Relaxed structures: TiSnS4

Biaxial strain was applied to TiSnS4 in the (100) plane. Positive strain is tensile. Indices refer to the conventional cell of the ordered crystal (Cm). On the hexagonal axes of the simpler crystal in which Ti and Sn aren't told apart, (100) is of the type {0001}. The atoms and the rest of the lattice relaxed, so that the only stress is the imposed one.

TiSnS4 (Cm), -1% biaxial strain in the (100) plane, relaxed in r2SCAN+D3(BJ) (VASP):
{"group": "Cm", "cell": {"a": 24.27, "b": 3.496, "c": 6.166, "beta": 104.65}, "sites": [["S", "2a", 0.1259, 0, 0.4661], ["S", "2a", 0.1269, 0.5, 0.9466], ["S", "2a", 0.2477, 0.5, 0.7659], ["S", "2a", 0.2495, 0, 0.239], ["S", "2a", 0.3758, 0.5, 0.5363], ["S", "2a", 0.3771, 0, 0.0582], ["S", "2a", 0.4977, 0, 0.4793], ["S", "2a", 0.4996, 0.5, 0.0089], ["Sn", "2a", 0.1889, 0.5, 0.3575], ["Sn", "2a", 0.4388, 0, 0.7705], ["Ti", "2a", 0.186, 0, 0.8514], ["Ti", "2a", 0.4361, 0.5, 0.2702]]}

TiSnS4 (Cm), -1% biaxial strain in the (100) plane, relaxed in PBE+D3(BJ) (VASP):
{"group": "Cm", "cell": {"a": 23.612, "b": 3.484, "c": 6.179, "beta": 105.11}, "sites": [["S", "2a", 0.002, 0, 0.9878], ["S", "2a", 0.1237, 0, 0.782], ["S", "2a", 0.1245, 0.5, 0.3052], ["S", "2a", 0.2498, 0.5, 0.7279], ["S", "2a", 0.2521, 0, 0.2677], ["S", "2a", 0.3734, 0.5, 0.2155], ["S", "2a", 0.3749, 0, 0.6939], ["S", "2a", 0.4999, 0, 0.5207], ["Sn", "2a", 0.1901, 0.5, 0.02], ["Sn", "2a", 0.4397, 0, 0.1092], ["Ti", "2a", 0.1847, 0, 0.5201], ["Ti", "2a", 0.4351, 0.5, 0.6001]]}

TiSnS4 (Cm), -2% biaxial strain in the (100) plane, relaxed in r2SCAN+D3(BJ) (VASP):
{"group": "Cm", "cell": {"a": 24.395, "b": 3.46, "c": 6.104, "beta": 104.41}, "sites": [["S", "2a", 0.1257, 0, 0.4657], ["S", "2a", 0.1267, 0.5, 0.9462], ["S", "2a", 0.2479, 0.5, 0.7656], ["S", "2a", 0.2498, 0, 0.2386], ["S", "2a", 0.3756, 0.5, 0.5364], ["S", "2a", 0.3768, 0, 0.0582], ["S", "2a", 0.4979, 0, 0.48], ["S", "2a", 0.4998, 0.5, 0.0097], ["Sn", "2a", 0.1888, 0.5, 0.3568], ["Sn", "2a", 0.4388, 0, 0.7711], ["Ti", "2a", 0.1861, 0, 0.8511], ["Ti", "2a", 0.4362, 0.5, 0.2707]]}

TiSnS4 (Cm), -2% biaxial strain in the (100) plane, relaxed in PBE+D3(BJ) (VASP):
{"group": "Cm", "cell": {"a": 23.827, "b": 3.449, "c": 6.117, "beta": 104.84}, "sites": [["S", "2a", 0, 0.5, 0.4795], ["S", "2a", 0.1253, 0.5, 0.306], ["S", "2a", 0.1266, 0, 0.7854], ["S", "2a", 0.2478, 0.5, 0.7311], ["S", "2a", 0.2501, 0, 0.2717], ["S", "2a", 0.3756, 0, 0.6954], ["S", "2a", 0.3763, 0.5, 0.2172], ["S", "2a", 0.4979, 0.5, 0.013], ["Sn", "2a", 0.0602, 0.5, 0.891], ["Sn", "2a", 0.3098, 0, 0.9794], ["Ti", "2a", 0.065, 0, 0.4006], ["Ti", "2a", 0.3154, 0.5, 0.4796]]}

TiSnS4 (Cm), -3% biaxial strain in the (100) plane, relaxed in r2SCAN+D3(BJ) (VASP):
{"group": "Cm", "cell": {"a": 24.513, "b": 3.425, "c": 6.042, "beta": 104.17}, "sites": [["S", "2a", 0.0001, 0, 0.0104], ["S", "2a", 0.1254, 0, 0.4654], ["S", "2a", 0.1264, 0.5, 0.9459], ["S", "2a", 0.2481, 0.5, 0.7652], ["S", "2a", 0.25, 0, 0.2382], ["S", "2a", 0.3753, 0.5, 0.5364], ["S", "2a", 0.3766, 0, 0.0582], ["S", "2a", 0.4982, 0, 0.4806], ["Sn", "2a", 0.1888, 0.5, 0.3562], ["Sn", "2a", 0.4387, 0, 0.7715], ["Ti", "2a", 0.1861, 0, 0.851], ["Ti", "2a", 0.4362, 0.5, 0.2711]]}

TiSnS4 (Cm), -3% biaxial strain in the (100) plane, relaxed in PBE+D3(BJ) (VASP):
{"group": "Cm", "cell": {"a": 23.977, "b": 3.414, "c": 6.054, "beta": 104.57}, "sites": [["S", "2a", 0.0001, 0.5, 0.5199], ["S", "2a", 0.0023, 0, 0.9862], ["S", "2a", 0.1235, 0, 0.7821], ["S", "2a", 0.1243, 0.5, 0.304], ["S", "2a", 0.2501, 0.5, 0.7292], ["S", "2a", 0.2524, 0, 0.27], ["S", "2a", 0.3732, 0.5, 0.215], ["S", "2a", 0.3745, 0, 0.6943], ["Sn", "2a", 0.1901, 0.5, 0.021], ["Sn", "2a", 0.4396, 0, 0.1082], ["Ti", "2a", 0.1848, 0, 0.5205], ["Ti", "2a", 0.4351, 0.5, 0.5995]]}

TiSnS4 (Cm), -3% biaxial strain in the (100) plane, other dimensions held, relaxed in r2SCAN+D3(BJ) (VASP):
{"group": "Cm", "cell": {"a": 24.092, "b": 3.425, "c": 6.042, "beta": 104.46}, "sites": [["S", "2a", 0.0011, 0, 0.0116], ["S", "2a", 0.1244, 0, 0.4644], ["S", "2a", 0.1254, 0.5, 0.9452], ["S", "2a", 0.2491, 0.5, 0.767], ["S", "2a", 0.2511, 0, 0.2393], ["S", "2a", 0.3744, 0.5, 0.5352], ["S", "2a", 0.3756, 0, 0.0565], ["S", "2a", 0.4992, 0, 0.4812], ["Sn", "2a", 0.1889, 0.5, 0.3569], ["Sn", "2a", 0.4389, 0, 0.7712], ["Ti", "2a", 0.1859, 0, 0.8507], ["Ti", "2a", 0.436, 0.5, 0.2708]]}

TiSnS4 (Cm), -3% biaxial strain in the (100) plane, other dimensions held, relaxed in PBE+D3(BJ) (VASP):
{"group": "Cm", "cell": {"a": 23.368, "b": 3.414, "c": 6.054, "beta": 104.9}, "sites": [["S", "2a", 0.0016, 0.5, 0.5216], ["S", "2a", 0.0037, 0, 0.988], ["S", "2a", 0.1221, 0, 0.7804], ["S", "2a", 0.1227, 0.5, 0.3024], ["S", "2a", 0.2515, 0.5, 0.7298], ["S", "2a", 0.2539, 0, 0.2713], ["S", "2a", 0.3717, 0.5, 0.2142], ["S", "2a", 0.3731, 0, 0.6934], ["Sn", "2a", 0.1902, 0.5, 0.0206], ["Sn", "2a", 0.4397, 0, 0.1087], ["Ti", "2a", 0.1846, 0, 0.52], ["Ti", "2a", 0.4351, 0.5, 0.5995]]}
